Relaxed structures: GeSi5C5Sn

One point defect at a time was put into GeSi5C5Sn: Ge-on-C antisite (site 2 of 5); Si vacancy (site 3 of 5); Si vacancy (site 4 of 5). The perfect cell has 36 atoms. Its lattice was held, and the atoms relaxed.

GeSi5C5Sn (P3m1), relaxed in PBEsol (VASP):
{"group": "P3m1", "cell": {"a": 3.239, "c": 16.59}, "sites": [["C", "1a", 0, 0, 0.6091], ["C", "1b", "1/3", "2/3", 0.3122], ["C", "1b", "1/3", "2/3", 0.9441], ["C", "1c", "2/3", "1/3", 0.461], ["C", "1c", "2/3", "1/3", 0.7953], ["Ge", "1a", 0, 0, 0.1202], ["Si", "1a", 0, 0, 0.4973], ["Si", "1a", 0, 0, 0.9765], ["Si", "1b", "1/3", "2/3", 0.1992], ["Si", "1b", "1/3", "2/3", 0.8285], ["Si", "1c", "2/3", "1/3", 0.3477], ["Sn", "1c", "2/3", "1/3", 0.6626]]}

A neutral Ge-on-C antisite (site 2 of 5) in GeSi5C5Sn (P3m1), 36-atom cell, relaxed in PBEsol (VASP):
{"group": "P31m", "cell": {"a": 5.61, "c": 16.59}, "sites": [["C", "1a", 0, 0, 0.0557], ["C", "2b", "1/3", "2/3", 0.0598], ["C", "2b", "1/3", "2/3", 0.6823], ["C", "3c", 0, 0.3325, 0.3876], ["C", "3c", 0, 0.6632, 0.5334], ["C", "3c", 0, 0.6679, 0.2047], ["Ge", "1a", 0, 0, 0.7018], ["Ge", "3c", 0, 0.3767, 0.8853], ["Si", "1a", 0, 0, 0.1713], ["Si", "1a", 0, 0, 0.8374], ["Si", "2b", "1/3", "2/3", 0.1731], ["Si", "2b", "1/3", "2/3", 0.7948], ["Si", "3c", 0, 0.3323, 0.4982], ["Si", "3c", 0, 0.3383, 0.0271], ["Si", "3c", 0, 0.6315, 0.6456], ["Sn", "3c", 0, 0.6665, 0.3355]]}

A neutral Si vacancy (site 3 of 5) in GeSi5C5Sn (P3m1), 36-atom cell, relaxed in PBEsol (VASP):
{"group": "P31m", "cell": {"a": 5.61, "c": 16.59}, "sites": [["C", "1a", 0, 0, 0.0455], ["C", "1a", 0, 0, 0.6885], ["C", "2b", "1/3", "2/3", 0.0557], ["C", "2b", "1/3", "2/3", 0.686], ["C", "3c", 0, 0.3312, 0.3904], ["C", "3c", 0, 0.5908, 0.2102], ["C", "3c", 0, 0.6666, 0.5383], ["Ge", "3c", 0, 0.3407, 0.8813], ["Si", "1a", 0, 0, 0.8022], ["Si", "2b", "1/3", "2/3", 0.172], ["Si", "2b", "1/3", "2/3", 0.7981], ["Si", "3c", 0, 0.3261, 0.0301], ["Si", "3c", 0, 0.332, 0.5007], ["Si", "3c", 0, 0.667, 0.6505], ["Sn", "3c", 0, 0.6651, 0.3344]]}

A neutral Si vacancy (site 4 of 5) in GeSi5C5Sn (P3m1), 36-atom cell, relaxed in PBEsol (VASP):
{"group": "P31m", "cell": {"a": 5.61, "c": 16.59}, "sites": [["C", "1a", 0, 0, 0.4025], ["C", "2b", "1/3", "2/3", 0.388], ["C", "3c", 0, 0.3337, 0.2041], ["C", "3c", 0, 0.3947, 0.5409], ["C", "3c", 0, 0.6661, 0.056], ["C", "3c", 0, 0.6705, 0.6872], ["Ge", "1a", 0, 0, 0.8822], ["Ge", "2b", "1/3", "2/3", 0.8785], ["Si", "1a", 0, 0, 0.025], ["Si", "2b", "1/3", "2/3", 0.0236], ["Si", "2b", "1/3", "2/3", 0.4997], ["Si", "3c", 0, 0.3341, 0.6479], ["Si", "3c", 0, 0.6661, 0.1732], ["Si", "3c", 0, 0.6722, 0.7989], ["Sn", "3c", 0, 0.3212, 0.3407]]}
